Relaxed structures: WTiO4

A uniaxial stress strained WTiO4 along [100]. Positive strain is tensile. Indices refer to the conventional cell of the ordered crystal (Cmmm). On the tetragonal axes of the simpler crystal in which Ti and W aren't told apart, [100] is of the type <110>. The atoms and the rest of the lattice relaxed, so that the only stress is the imposed one.

WTiO4 (Cmmm), +1.5% uniaxial strain along [100], relaxed in PBE (VASP):
{"group": "Cmmm", "cell": {"a": 6.785, "b": 6.933, "c": 2.855}, "sites": [["O", "4g", 0.2066, 0, 0], ["O", "4j", 0, 0.2915, 0.5], ["Ti", "2d", 0, 0, 0.5], ["W", "2b", 0, 0.5, 0]]}

WTiO4 (Cmmm), +3% uniaxial strain along [100], relaxed in PBE (VASP):
{"group": "Cmmm", "cell": {"a": 6.885, "b": 6.94, "c": 2.838}, "sites": [["O", "4g", 0.2085, 0, 0], ["O", "4j", 0, 0.291, 0.5], ["Ti", "2d", 0, 0, 0.5], ["W", "2b", 0, 0.5, 0]]}

WTiO4 (Cmmm), +4.5% uniaxial strain along [100], relaxed in PBE (VASP):
{"group": "Cmmm", "cell": {"a": 6.945, "b": 6.986, "c": 2.822}, "sites": [["O", "4h", 0.2094, 0.5, 0.5], ["O", "4i", 0, 0.2104, 0], ["Ti", "2d", 0, 0, 0.5], ["W", "2b", 0, 0.5, 0]]}

WTiO4 (Cmmm), +4.5% uniaxial strain along [100], other dimensions held, relaxed in PBE (VASP):
{"group": "Cmmm", "cell": {"a": 6.925, "b": 6.986, "c": 2.875}, "sites": [["O", "4h", 0.2074, 0.5, 0.5], ["O", "4i", 0, 0.2089, 0], ["Ti", "2d", 0, 0, 0.5], ["W", "2b", 0, 0.5, 0]]}
